Computed properties of Hf2MoS6 (C2/m)

Hf2MoS6 was derived from Hf2VS6 (C2/m; itself made from HfS2 by substitution) by replacing V by Mo.

Method
PBE+D3(BJ): plane-wave DFT (VASP), gave the structure
r2SCAN+rVV10: meta-GGA DFT (VASP), at the PBE+D3(BJ) geometry
LDA: plane-wave DFT (GPAW), at the PBE+D3(BJ) geometry

Computing times, on virtual CPUs of a shared server
Method | k-points | One run
PBE+D3(BJ) (VASP) | 9×9×4 | not given
LDA (GPAW) | 9×9×4 | 6.1 min on 8 CPUs
r2SCAN+rVV10 (VASP) | 9×9×4 | not given
One run is the wall time to compute the 9-atom cell from scratch, at fixed geometry with those k-points, plus any analysis of its bands, orbitals and charges, which differs between methods.

A machine-learned potential finds that this structure, once disturbed, distorts and gains at least 21 meV per atom. The density of states is a broadened average over interpolated bands, and can be 20% or more from the value at the Fermi level itself. The formation energy's elemental references include the S8 molecule. The spins were started parallel, and another order may lie lower.

Structure
The crystal is monoclinic (C2/m). Its primitive cell in extended XYZ format, in Å:
9
Lattice="0 0 -3.4475 1.7398 -6.2454 1.7238 -8.2809 0.0536 0" pbc="T T T"
S -4.1 -5.978 0
S -4.663 -2.367 0
S 0.355 -1.712 0
S -6.896 -4.479 -1.724
S -1.879 -3.825 -1.724
S -2.441 -0.214 -1.724
Mo 0 0 -1.724
Hf -2.134 -2.009 0
Hf -4.407 -4.183 -1.724

Properties
Property | PBE+D3(BJ) | r2SCAN+rVV10 | LDA
Formation energy (eV/atom) | −1.294 | n/a | n/a
Spin moment per atom (μB) | 0.10 | 0.20 | 0.00
Volume per atom (Å³) | 19.78 | n/a | n/a
Density of states at E_F (states/eV per atom) | 0.50 | 0.25 | 0.57

It has no band gap in PBE+D3(BJ), and the states at the Fermi level are mainly Mo d and S p.